Crystal record: MnFe5Co2Ni2 (P4mm)

The starting structure is that of Fe3Ni2 (P4/mmm), with 1/2 of the Ni replaced by Co and 1/6 of the Fe replaced by Mn in one ordered arrangement.

Method
We optimised the atoms and lattice with plane-wave PBEsol in our DFT code, keeping the symmetry. We then ran r2SCAN-L (VASP) on the result. For comparison we relaxed it with the machine-learned potential PET-OMat-S.

Computing times, on virtual CPUs of a shared AMD EPYC server
Method | k-points | One run
PBEsol (our DFT code) | 13×13×2 | 53 s on 6 CPUs
r2SCAN-L (VASP) | 13×13×2 | not given
PET-OMat-S | n/a | under 1 s on 1 CPU
One run is the wall time to compute the 10-atom cell from scratch, at fixed geometry with those k-points, plus any analysis of its bands, orbitals and charges, which differs between methods.

The formation energy's elemental references include antiferromagnetic fcc Mn. r2SCAN-L is an orbital-free form of r2SCAN, which takes the density's Laplacian in place of the kinetic energy density. The density of states is a broadened average over interpolated bands, and can be 20% or more from the value at the Fermi level itself. The spins were started parallel, and another order may lie lower.

Structure
The crystal is tetragonal (P4mm). Its primitive cell in extended XYZ format, in Å:
10
Lattice="2.4477 0 0 0 2.4477 0 0 0 17.5339" pbc="T T T"
Mn 0 0 15.761
Fe 0 0 1.687
Fe 0 0 5.24
Fe 0 0 8.784
Fe 0 0 12.341
Fe 1.224 1.224 17.495
Co 1.224 1.224 7.013
Co 1.224 1.224 14.1
Ni 1.224 1.224 3.45
Ni 1.224 1.224 10.565

Properties
Property | Method and value
Formation energy (eV/atom) | PET-OMat-S gives 0.005
Bulk modulus (GPa) | PET-OMat-S gives 119
Density of states within 0.4 eV of E_F (states/eV per atom) | r2SCAN-L gives 1.02

r2SCAN in our DFT code has no result, as it relaxes the crystal to another structure. r2SCAN in the program VASP has no result, as it relaxes the crystal to another structure.

Stability
At 0 K, PBEsol finds no imaginary vibration at the zone centre.